Relaxed structures: LiBaBi

In LiBaBi, every Ba atom was replaced by Ca or Eu. Each began in the structure of LiBaBi, and the atoms and the lattice relaxed within its symmetry.

LiBaBi (P63/mmc), relaxed in LDA (GPAW):
{"group": "P6_3/mmc", "cell": {"a": 4.917, "c": 8.926}, "sites": [["Ba", "2a", 0, 0, 0], ["Bi", "2d", "1/3", "2/3", 0.75], ["Li", "2c", "1/3", "2/3", 0.25]]}

LiCaBi (P63/mmc), unstable to distortion according to a learned potential, relaxed in PBEsol (VASP):
{"group": "P6_3/mmc", "cell": {"a": 4.773, "c": 7.669}, "sites": [["Bi", "2d", "1/3", "2/3", 0.75], ["Ca", "2a", 0, 0, 0], ["Li", "2c", "1/3", "2/3", 0.25]]}

LiCaBi (P63/mmc), unstable to distortion according to a learned potential, relaxed in LDA (GPAW):
{"group": "P6_3/mmc", "cell": {"a": 4.71, "c": 7.55}, "sites": [["Bi", "2d", "1/3", "2/3", 0.75], ["Ca", "2a", 0, 0, 0], ["Li", "2c", "1/3", "2/3", 0.25]]}

LiEuBi (P63/mmc), spin-polarized, unstable to distortion according to a learned potential, relaxed in PBEsol (VASP):
{"group": "P6_3/mmc", "cell": {"a": 4.83, "c": 7.701}, "sites": [["Bi", "2d", "1/3", "2/3", 0.75], ["Eu", "2a", 0, 0, 0], ["Li", "2c", "1/3", "2/3", 0.25]]}

LiEuBi (P63/mmc), spin-polarized, unstable to distortion according to a learned potential, relaxed in r2SCAN (VASP):
{"group": "P6_3/mmc", "cell": {"a": 4.85, "c": 8.131}, "sites": [["Bi", "2d", "1/3", "2/3", 0.75], ["Eu", "2a", 0, 0, 0], ["Li", "2c", "1/3", "2/3", 0.25]]}

LiEuBi (P63/mmc), held on the lattice of LiBaBi, spin-polarized, relaxed in PBEsol (VASP):
{"group": "P6_3/mmc", "cell": {"a": 4.972, "c": 8.997}, "sites": [["Bi", "2d", "1/3", "2/3", 0.75], ["Eu", "2a", 0, 0, 0], ["Li", "2c", "1/3", "2/3", 0.25]]}

LiEuBi (P63/mmc), held on the lattice of LiBaBi, spin-polarized, relaxed in r2SCAN (VASP):
{"group": "P6_3/mmc", "cell": {"a": 5.007, "c": 9.259}, "sites": [["Bi", "2d", "1/3", "2/3", 0.75], ["Eu", "2a", 0, 0, 0], ["Li", "2c", "1/3", "2/3", 0.25]]}
